Relaxed structures: TaNb2Al9

Films of TaNb2Al9 were cut with (100) or (110) faces. Each has the bulk's composition, and bare surfaces. Indices refer to the conventional cell of the ordered crystal (C2/m). On the tetragonal axes of the simpler crystal in which Nb and Ta aren't told apart, (100) is of the type {102} and (110) is of the type {312}. The in-plane lattice was held at the bulk's, and all atoms relaxed.

The (100) surface of TaNb2Al9 (C2/m), 8.5 Å film, relaxed in r2SCAN (VASP):
24
Lattice="3.8312 0 0 0 11.4782 0 0 0 20.1245" pbc="T T F"
Al 0 6.18 6.361
Al 0 0.333 6.538
Al 0 3.443 6.568
Nb 0 8.921 6.583
Al 1.916 7.593 7.789
Ta 1.916 1.913 7.949
Al 1.916 4.766 7.949
Al 1.916 10.513 7.853
Al 0 0.615 9.337
Nb 0 6.368 9.308
Al 0 9.235 9.334
Al 0 3.485 9.375
Al 1.916 2.246 10.75
Al 1.916 5.116 10.788
Al 1.916 7.975 10.79
Nb 1.916 10.842 10.816
Al 0 0.966 12.176
Ta 0 3.819 12.176
Al 0 6.697 12.271
Al 0 9.616 12.335
Nb 1.916 8.288 13.541
Al 1.916 2.289 13.557
Al 1.916 5.398 13.586
Al 1.916 11.029 13.763

The (100) surface of TaNb2Al9 (C2/m), 8.5 Å film, relaxed in PBEsol (VASP):
24
Lattice="3.8252 0 0 0 11.4702 0 0 0 20.1245" pbc="T T F"
Al 0 6.174 6.36
Al 0 0.34 6.529
Al 0 3.396 6.543
Nb 0 8.915 6.594
Al 1.913 7.589 7.794
Al 1.913 4.759 7.945
Al 1.913 10.497 7.854
Ta 1.913 1.906 7.952
Al 0 0.613 9.341
Nb 0 6.364 9.306
Al 0 9.226 9.337
Al 0 3.486 9.368
Al 1.913 2.241 10.756
Al 1.913 5.115 10.784
Al 1.913 7.971 10.787
Nb 1.913 10.833 10.818
Al 0 0.969 12.18
Ta 0 3.822 12.172
Al 0 6.7 12.27
Al 0 9.609 12.331
Nb 1.913 8.282 13.531
Al 1.913 2.331 13.582
Al 1.913 5.388 13.596
Al 1.913 11.024 13.764

The (110) surface of TaNb2Al9 (C2/m), 10.5 Å film, relaxed in r2SCAN (VASP):
36
Lattice="5.0592 -0.0039 0 -0.7357 10.6367 0 0 0 22.3075" pbc="T T F"
Al -0.629 9.442 6.533
Al 1.125 1.286 6.557
Nb 2.175 3.91 6.62
Al 3.214 6.383 6.58
Al 0.689 5.888 7.544
Al 4.686 3.277 7.575
Al 1.812 8.682 7.607
Ta 3.593 0.603 7.717
Nb 4.312 7.848 8.738
Al 0.346 10.567 8.842
Al 2.175 2.569 8.855
Al 3.248 5.153 8.875
Al 1.791 7.158 9.933
Al 4.694 1.884 9.984
Nb 0.717 4.535 10.033
Al 2.873 9.838 9.976
Al 0.351 9.152 11.117
Ta 2.165 1.179 11.154
Al 3.243 3.842 11.191
Al 4.327 6.495 11.154
Al 4.696 0.47 12.323
Al 0.721 3.157 12.331
Nb 2.878 8.46 12.274
Al 1.804 5.837 12.374
Al 0.346 7.842 13.432
Al 3.248 2.427 13.466
Al 1.42 10.425 13.453
Nb 4.342 5.142 13.57
Ta 0.737 1.755 14.59
Al 1.782 4.313 14.7
Al 3.968 9.713 14.733
Al 2.906 7.106 14.764
Al 0.38 6.612 15.728
Nb 1.419 9.085 15.687
Al 3.205 1.072 15.75
Al 4.223 3.553 15.775

The (110) surface of TaNb2Al9 (C2/m), 10.5 Å film, relaxed in PBEsol (VASP):
36
Lattice="5.057 -0.0007 0 -0.7288 10.6229 0 0 0 22.3075" pbc="T T F"
Al 4.378 9.397 6.524
Al 1.137 1.269 6.558
Nb 2.17 3.906 6.638
Al 3.212 6.388 6.573
Al 0.687 5.89 7.537
Al 4.684 3.274 7.564
Al 1.805 8.675 7.599
Ta 3.593 0.603 7.726
Nb 4.314 7.841 8.749
Al 0.348 10.548 8.842
Al 2.17 2.565 8.86
Al 3.248 5.15 8.872
Al 1.793 7.15 9.933
Al 4.693 1.887 9.984
Nb 0.718 4.531 10.029
Al 2.877 9.823 9.981
Al 0.356 9.139 11.118
Ta 2.165 1.179 11.154
Al 3.245 3.842 11.189
Al 4.329 6.49 11.154
Al 4.694 0.47 12.324
Al 0.724 3.158 12.326
Nb 2.883 8.45 12.279
Al 1.808 5.83 12.375
Al 0.353 7.831 13.436
Al 1.431 10.415 13.448
Al 3.253 2.433 13.466
Nb 4.344 5.139 13.558
Ta 0.736 1.754 14.582
Al 1.796 4.306 14.708
Al 3.974 9.706 14.743
Al 2.914 7.091 14.771
Al 3.193 1.089 15.75
Al 0.389 6.593 15.735
Nb 1.431 9.075 15.669
Al 4.28 3.583 15.783
